Cs2ThAu2Se4 (C2/m)

This crystal was derived from K2ThAu2Te4 (C2/m) by replacing K by Rb, then replacing Te by Se, then replacing Rb by Cs.

We optimised the atoms and lattice with plane-wave r2SCAN in our DFT code, keeping the symmetry. We then ran the hybrid HSE06 (our DFT code) on the result. For comparison we relaxed it with PBEsol (our DFT code) and the machine-learned potential PET-MAD-S 1.6.

Computing times, on virtual CPUs of a shared AMD EPYC server
Method | k-points | One run
r2SCAN (our DFT code) | 7×4×7 | 2.7 min on 1 CPU
r2SCAN (VASP) | 7×4×7 | not given
PBEsol (our DFT code) | 7×4×7 | 96 s on 1 CPU
r2SCAN+SOC (our DFT code) | 7×4×7 | 84 s on 6 CPUs
MGGAC (VASP) | 7×4×7 | not given
r2SCANh (our DFT code) | 4×2×4 | 92 s on 2 CPUs
HSE06 (our DFT code) | 7×4×7 | 49 s on 12 CPUs
PET-MAD-S 1.6 | n/a | under 1 s on 1 CPU
One run is the wall time to compute the 9-atom cell from scratch, at fixed geometry with those k-points, plus any analysis of its bands, orbitals and charges, which differs between methods.

The cell's proportions changed by 26% as it relaxed. Spin-orbit coupling is left out of the properties listed below, though the crystal holds Th.

The crystal is monoclinic, C2/m (No. 12), with a = 18.401 Å, b = 4.429 Å, c = 8.067 Å, β = 113.9°. Its sites are Cs 4i (0.1439, 0, 0.632); Se 4i (0.1800, 0, 0.193), 4i (0.5007, 0, 0.248); Au 4i (0.6367, 0, 0.032); Th 2a (0, 0, 0).

At 0 K, PBEsol finds no imaginary vibration at the zone centre.

Property | r2SCAN | HSE06 | PBEsol | PET-MAD-S 1.6
Band gap (eV) | 1.69 | 2.13 | 1.34 | n/a
Formation energy (eV/atom) | −1.246 | n/a | −1.057 | −1.262
Volume per atom (Å³) | 33.39 | n/a | 31.82 | 33.39
Bulk modulus (GPa) | n/a | n/a | 21 | 21
Harmonic-mean electron mass (m_e) | 0.298 | 0.509 | 0.325 | n/a
Shear modulus (GPa) | n/a | n/a | 9 | 10
Debye temperature from elasticity (K) | n/a | n/a | 118 | 127
Highest TO phonon at Γ (cm⁻¹) | n/a | n/a | 200 | 205

In r2SCAN the gap is direct; the valence edge is mainly Se p and Au d. MGGAC in the program VASP disagrees on the harmonic-mean electron mass, giving 0.787 m_e.